CaMg6Y (P-6m2)

The starting structure is Materials Project mp-1023319.

How was it computed?
Structure relaxed by r2SCAN in our DFT code. Relaxed separately: PBEsol (our DFT code) and the machine-learned potential PET-OMat-S.

Computing times, on virtual CPUs of a shared AMD EPYC server
Method | k-points | One run
r2SCAN (our DFT code) | 8×7×7 | 68 s on 1 CPU
PBEsol (our DFT code) | 8×7×7 | 33 s on 1 CPU
r2SCAN+SOC (VASP) | 8×7×7 | not given
r2SCAN-L (VASP) | 8×7×7 | not given
HSE06 (our DFT code) | 7×6×6 | 64 s on 6 CPUs
PET-OMat-S | n/a | under 1 s on 1 CPU
One run is the wall time to compute the 8-atom cell from scratch, at fixed geometry with those k-points, plus any analysis of its bands, orbitals and charges, which differs between methods.

The resistivity is only the part that phonons cause in a perfect, ordered crystal, by the Boltzmann equation with harmonic phonons and no thermal expansion. In tests, half of 74 compounds measured 1.1 to 2 times r2SCAN's value, or 1.2 to 2.1 times PBEsol's, in part from their defects. A quarter measured more, carbides often several times as much, and a few about a third less than was computed. The mean over directions is the inverse of the mean conductivity, and is near a polycrystal's value.

What does the calculation predict?
Property | Method and value
Formation energy (eV/atom) | r2SCAN gives −0.067, PBEsol gives −0.067, PET-OMat-S gives −0.065
Volume per atom (Å³) | r2SCAN gives 25.91, PBEsol gives 25.31, PET-OMat-S gives 25.81
Resistivity from phonons at 300 K (mean over directions), in μΩ cm | r2SCAN gives 21.3, PBEsol gives 25.0
Bulk modulus (GPa) | PBEsol gives 36, PET-OMat-S gives 34

It has no band gap in r2SCAN, and the states at the Fermi level are mainly Y d and Mg p. It has none in HSE06 either.

What is known of its stability?
At 0 K, r2SCAN finds no imaginary vibration in a supercell of 64 atoms.

Where are the atoms?
The crystal is hexagonal (P-6m2). Its primitive cell in POSCAR format:
CaMg6Y
1.0
5.2149 0 0
0 3.3872 5.8668
0 -3.3872 5.8668
Mg Ca Y
6 1 1
Direct
0 0.5082 0.5082
0.5 0.1883 0.1883
0 0.0211 0.5082
0 0.5082 0.0211
0.5 0.1883 0.661
0.5 0.661 0.1883
0 0.0125 0.0125
0.5 0.6792 0.6792